Computed properties of Na3In3Ga2N6 (P-6)

The starting structure is that of Sr3GaN3 (P6_3/m), with Sr replaced by equal parts of Na and In in one ordered arrangement.

r2SCAN: meta-GGA DFT (VASP), gave the structure
PBEsol: plane-wave DFT (VASP), relaxed for itself
SevenNet-l3i5: machine-learned potential, relaxed for itself

Computing times, on virtual CPUs of a shared Intel Xeon server
Method | k-points | One run
r2SCAN (VASP) | 6×6×7 | 5.5 min on 2 CPUs
PBEsol (VASP) | 6×6×7 | 3.1 min on 2 CPUs
revTPSS (VASP) | 6×6×7 | 5.5 min on 2 CPUs
HSE06 (VASP) | 3×3×4 | 9.5 min on 16 CPUs
SevenNet-l3i5 | n/a | under 1 s on 1 CPU
One run is the wall time to compute the 14-atom cell from scratch, at fixed geometry with those k-points, plus any analysis of its bands, orbitals and charges, which differs between methods.

The density of states is a broadened average over interpolated bands, and can be 20% or more from the value at the Fermi level itself.

Method | Formation energy (eV/atom) | Volume per atom (Å³) | Bulk modulus (GPa) | Density of states within 0.4 eV of E_F (states/eV per atom)
r2SCAN | 0.062 | 14.47 | n/a | 0.46
PBEsol | 0.141 | 14.45 | n/a | 0.48
SevenNet-l3i5 | 0.149 | 15.00 | 64 | n/a

It has no band gap in r2SCAN, and the states at the Fermi level are mainly N p. Local-orbital LDA in the program SIESTA disagrees on the formation energy, giving −0.184 eV/atom.

At 0 K, SevenNet-l3i5 finds no imaginary vibration in a supercell of 28 atoms. In r2SCAN it is unstable against its elements.

The crystal is hexagonal, P-6 (No. 174), with a = 7.182 Å, c = 4.535 Å. Its sites are N 3k (0.2106, 0.2974, 1/2), 3j (0.4274, 0.0554, 0); Na 3j (0.2445, 0.3023, 0); Ga 1e (2/3, 1/3, 0), 1b (0, 0, 1/2); In 3k (0.0169, 0.4492, 1/2).